Sc4Te3 (R-3m)

This crystal was derived from Bi4Te3 (R-3m) by replacing Bi by Sc.

The geometry is from PBE+D3(BJ) (VASP, 450 eV cutoff) under symmetry constraints.

Computing times, on virtual CPUs of a shared server
Method | k-points | One run
PBE+D3(BJ) (VASP) | 9×9×9 | 6.2 min on 1 CPU
One run is the wall time to compute the 7-atom cell from scratch, at fixed geometry with those k-points, plus any analysis of its bands, orbitals and charges, which differs between methods.

A machine-learned potential finds that this structure, once disturbed, distorts and gains at least 6 meV per atom. The density of states is a broadened average over interpolated bands, and can be 20% or more from the value at the Fermi level itself.

Method | Formation energy (eV/atom) | Volume per atom (Å³) | Density of states at E_F (states/eV per atom)
PBE+D3(BJ) | −0.923 | 24.95 | 0.77

It has no band gap in PBE+D3(BJ), and the states at the Fermi level are mainly Sc d.

The crystal is trigonal, R-3m (No. 166, hexagonal axes), with a = 3.921 Å, c = 39.345 Å. Its sites are Te 3a (0, 0, 0), 6c (0, 0, 0.4242); Sc 6c (0, 0, 0.2872), 6c (0, 0, 0.1368).